Crystal record: LuBS3 (C2/m)

LuBS3 was built from LaBS3 (C2/m) by replacing La by Lu.

How was it computed?
The geometry is from r2SCAN (our DFT code, 500 eV cutoff) under symmetry constraints. Single-point runs followed with the hybrid HSE06 (VASP) and the hybrid B3LYP+SOC (our DFT code). Values from PBEsol (our DFT code) follow a separate relaxation.

Computing times, on virtual CPUs of a shared AMD EPYC server
Method | k-points | One run
r2SCAN (our DFT code) | 4×4×6 | 38 s on 1 CPU
PBEsol (our DFT code) | 4×4×6 | 22 s on 1 CPU
r2SCAN+D3(BJ)-ATM+SOC (our DFT code) | 4×4×6 | 51 s on 2 CPUs
TASK (GPAW) | 4×4×6 | not given
HSE06 (VASP) | 2×2×3 | not given
B3LYP+SOC (our DFT code) | 2×2×3 | 1.7 min on 2 CPUs
One run is the wall time to compute the 10-atom cell from scratch, at fixed geometry with those k-points, plus any analysis of its bands, orbitals and charges, which differs between methods.

The formation energy's elemental references include the S8 molecule. B3LYP is a global hybrid with parameters that were fitted to molecules.

Where are the atoms?
data_LuBS3
_symmetry_space_group_name_H-M 'C2/m'
_symmetry_Int_Tables_number 12
_cell_length_a 10.754
_cell_length_b 8
_cell_length_c 4.078
_cell_angle_alpha 90
_cell_angle_beta 92.52
_cell_angle_gamma 90
loop_
_atom_site_label
_atom_site_fract_x
_atom_site_fract_y
_atom_site_fract_z
B1 0 0.3288 0
S1 0.4061 0 0.2269
S2 0.1283 0.2056 0.2286
Lu1 0.2235 0 0.7443

Lu has 8 S at 2.72 to 2.95 Å; B has 4 S at 1.91 to 1.96 Å.

What does the calculation predict?
Property | Method and value
Band gap (eV) | r2SCAN gives 1.77, HSE06 gives 2.31, PBEsol gives 1.19, B3LYP+SOC gives 2.81
Formation energy (eV/atom) | r2SCAN gives −1.262, PBEsol gives −1.142
Volume per atom (Å³) | r2SCAN gives 17.53, PBEsol gives 16.92
Mean static permittivity | r2SCAN gives 13.8, PBEsol gives 14.1
Bulk modulus (GPa) | PBEsol gives 84
Harmonic-mean electron mass (m_e) | r2SCAN gives 0.907, PBEsol gives 0.985
Harmonic-mean hole mass (m_e) | r2SCAN gives 0.75, PBEsol gives 0.67
Long-wavelength refractive index | r2SCAN gives 2.64, PBEsol gives 2.85

In r2SCAN the gap is indirect; the valence edge is mainly S p.

What is known of its stability?
At 0 K, r2SCAN finds no imaginary vibration at the zone centre.